Relaxed structures: InSe

Sheets with different numbers of (001) layers were taken from layered InSe, stacked as in the bulk. Each sheet stands free in vacuum, and its atoms and in-plane lattice relaxed.

InSe (C2/m), relaxed in rev-vdW-DF2 (Quantum ESPRESSO):
{"group": "C2/m", "cell": {"a": 11.855, "b": 4.151, "c": 4.662, "beta": 110.47}, "sites": [["In", "4i", 0.1138, 0, 0.9683], ["Se", "4i", 0.1558, 0.5, 0.6417]]}

InSe (C2/m), relaxed in LDA (CP2K):
{"group": "C2/m", "cell": {"a": 11.732, "b": 4.096, "c": 4.438, "beta": 110.66}, "sites": [["In", "4i", 0.1154, 0, 0.9825], ["Se", "4i", 0.1523, 0.5, 0.6336]]}

A sheet of InSe (C2/m), 1 layer, relaxed in r2SCAN+D3(BJ) (VASP):
4
Lattice="4.0369 0 0 -2.0185 5.5401 0 0 0 16.1211" pbc="T T F"
Se 2.018 2.405 6.371
In 0 1.344 7.723
In 2.018 4.196 8.398
Se 0 3.135 9.75

A sheet of InSe (C2/m), 1 layer, relaxed in rev-vdW-DF2 (Quantum ESPRESSO):
4
Lattice="4.0569 0 0 -2.0284 5.5738 0 0 0 16.1211" pbc="T T F"
Se 2.028 2.422 6.353
In 0 1.353 7.725
In 2.028 4.221 8.396
Se 0 3.152 9.768

A sheet of InSe (C2/m), 1 layer, relaxed in LDA (CP2K):
4
Lattice="3.9796 0 0 -1.9898 5.5001 0 0 0 16.1211" pbc="T T F"
Se 1.99 2.386 6.384
In 0 1.332 7.743
In 1.99 4.168 8.378
Se 0 3.114 9.737

A sheet of InSe (C2/m), 2 layers, relaxed in r2SCAN+D3(BJ) (VASP):
8
Lattice="4.053 0 0 -2.0265 5.6775 0 0 0 20.4394" pbc="T T F"
Se 2.026 2.518 6.158
In 0 1.45 7.513
In 2.026 4.404 8.083
Se 0 3.333 9.432
Se 2.026 0.797 11.007
In 2.026 5.405 12.357
In 2.026 2.681 12.927
Se 0 1.613 14.282

A sheet of InSe (C2/m), 2 layers, relaxed in rev-vdW-DF2 (Quantum ESPRESSO):
8
Lattice="4.0831 0 0 -2.0416 5.7244 0 0 0 20.4394" pbc="T T F"
Se 2.042 2.522 6.19
In 0 1.447 7.565
In 2.042 4.425 8.123
Se 0 3.35 9.498
Se 2.042 0.815 10.941
In 2.042 5.464 12.316
In 2.042 2.718 12.874
Se 0 1.643 14.249

A sheet of InSe (C2/m), 2 layers, relaxed in LDA (CP2K):
8
Lattice="4.0206 0 0 -2.0103 5.6545 0 0 0 20.4394" pbc="T T F"
Se 2.01 2.458 6.363
In 0 1.403 7.721
In 2.01 4.353 8.233
Se 0 3.305 9.6
Se 2.01 0.81 10.839
In 2.01 5.415 12.206
In 2.01 2.712 12.718
Se 0 1.656 14.077

A sheet of InSe (C2/m), 3 layers, relaxed in rev-vdW-DF2 (Quantum ESPRESSO):
12
Lattice="4.1004 0 0 -2.0502 5.7865 0 0 0 24.7577" pbc="T T F"
Se 2.05 2.564 6.123
In 0 1.489 7.497
In 2.05 4.505 8.017
Se 0 3.434 9.395
Se 2.05 0.853 10.763
In 2.05 5.586 12.163
In 2.05 2.834 12.595
Se 0 1.781 13.995
Se 0 4.986 15.363
In 2.05 3.915 16.741
In 2.05 1.145 17.26
Se 0 0.07 18.635

A sheet of InSe (C2/m), 3 layers, relaxed in LDA (CP2K):
12
Lattice="4.041 0 0 -2.0205 5.7134 0 0 0 24.7577" pbc="T T F"
Se 2.021 2.482 6.391
In 0 1.427 7.747
In 2.021 4.415 8.223
Se 0 3.369 9.59
Se 2.021 0.818 10.795
In 2.021 5.513 12.197
In 2.021 2.801 12.561
Se 0 1.783 13.962
Se 0 4.946 15.168
In 2.021 3.9 16.535
In 2.021 1.174 17.011
Se 0 0.119 18.367
